Relaxed structures: Fe9CoPtPd

A uniaxial stress strained Fe9CoPtPd along [001]. Positive strain is tensile. Indices refer to the conventional cell of the ordered crystal (Pm). The atoms and the rest of the lattice relaxed, so that the only stress is the imposed one.

Fe9CoPtPd (Pm), -1.6% uniaxial strain along [001], spin-polarized, relaxed in PBEsol (VASP):
{"group": "Pm", "cell": {"a": 5.011, "b": 4.068, "c": 7.029, "beta": 90.53}, "sites": [["Co", "1b", 0.5004, 0.5, 0.9996], ["Fe", "1a", 0.1583, 0, 0.834], ["Fe", "1a", 0.3502, 0, 0.1554], ["Fe", "1a", 0.5002, 0, 0.5002], ["Fe", "1a", 0.6506, 0, 0.8445], ["Fe", "1a", 0.8423, 0, 0.1653], ["Fe", "1a", 0.9998, 0, 0.5001], ["Fe", "1b", 0.3285, 0.5, 0.6789], ["Fe", "1b", 0.6715, 0.5, 0.3219], ["Fe", "1b", 0.9998, 0.5, 0.9994], ["Pd", "1b", 0.8215, 0.5, 0.668], ["Pt", "1b", 0.1769, 0.5, 0.3326]]}

Fe9CoPtPd (Pm), -0.8% uniaxial strain along [001], spin-polarized, relaxed in PBEsol (VASP):
{"group": "Pm", "cell": {"a": 5.008, "b": 4.044, "c": 7.087, "beta": 91.4}, "sites": [["Co", "1b", 0.5, 0.5, 0.9997], ["Fe", "1a", 0.0001, 0, 0.5], ["Fe", "1a", 0.1568, 0, 0.8341], ["Fe", "1a", 0.3519, 0, 0.1549], ["Fe", "1a", 0.5006, 0, 0.5001], ["Fe", "1a", 0.6487, 0, 0.845], ["Fe", "1a", 0.8437, 0, 0.165], ["Fe", "1b", 0.3246, 0.5, 0.6779], ["Fe", "1b", 0.6757, 0.5, 0.3229], ["Fe", "1b", 0.9995, 0.5, 0.9994], ["Pd", "1b", 0.8174, 0.5, 0.6702], ["Pt", "1b", 0.181, 0.5, 0.3308]]}

Fe9CoPtPd (Pm), +0.8% uniaxial strain along [001], spin-polarized, relaxed in PBEsol (VASP):
{"group": "Pm", "cell": {"a": 5.001, "b": 4.006, "c": 7.201, "beta": 92.75}, "sites": [["Co", "1b", 0.4994, 0.5, 0.9998], ["Fe", "1a", 0.0005, 0, 0.4998], ["Fe", "1a", 0.1551, 0, 0.8345], ["Fe", "1a", 0.354, 0, 0.154], ["Fe", "1a", 0.5009, 0, 0.5], ["Fe", "1a", 0.6462, 0, 0.8461], ["Fe", "1a", 0.8451, 0, 0.1646], ["Fe", "1b", 0.3203, 0.5, 0.6765], ["Fe", "1b", 0.6807, 0.5, 0.3242], ["Fe", "1b", 0.999, 0.5, 0.9996], ["Pd", "1b", 0.8137, 0.5, 0.6722], ["Pt", "1b", 0.1853, 0.5, 0.3287]]}

Fe9CoPtPd (Pm), +1.6% uniaxial strain along [001], spin-polarized, relaxed in PBEsol (VASP):
{"group": "Pm", "cell": {"a": 4.999, "b": 3.987, "c": 7.259, "beta": 93.41}, "sites": [["Co", "1b", 0.4991, 0.5, 0.9998], ["Fe", "1a", 0.0006, 0, 0.4998], ["Fe", "1a", 0.1543, 0, 0.8348], ["Fe", "1a", 0.3548, 0, 0.1535], ["Fe", "1a", 0.5011, 0, 0.5], ["Fe", "1a", 0.6452, 0, 0.8466], ["Fe", "1a", 0.8456, 0, 0.1643], ["Fe", "1b", 0.3187, 0.5, 0.676], ["Fe", "1b", 0.6825, 0.5, 0.3247], ["Fe", "1b", 0.9987, 0.5, 0.9996], ["Pd", "1b", 0.8125, 0.5, 0.6728], ["Pt", "1b", 0.1869, 0.5, 0.3281]]}

Fe9CoPtPd (Pm), +1.6% uniaxial strain along [001], other dimensions held, spin-polarized, relaxed in PBEsol (VASP):
{"group": "Pm", "cell": {"a": 5.004, "b": 4.025, "c": 7.258, "beta": 92.11}, "sites": [["Co", "1b", 0.4994, 0.5, 0.9997], ["Fe", "1a", 0.0004, 0, 0.4997], ["Fe", "1a", 0.1559, 0, 0.8344], ["Fe", "1a", 0.3532, 0, 0.1537], ["Fe", "1a", 0.5007, 0, 0.5], ["Fe", "1a", 0.647, 0, 0.8465], ["Fe", "1a", 0.8445, 0, 0.1647], ["Fe", "1b", 0.3216, 0.5, 0.6757], ["Fe", "1b", 0.6792, 0.5, 0.3247], ["Fe", "1b", 0.9992, 0.5, 0.9997], ["Pd", "1b", 0.8153, 0.5, 0.6727], ["Pt", "1b", 0.1837, 0.5, 0.3284]]}
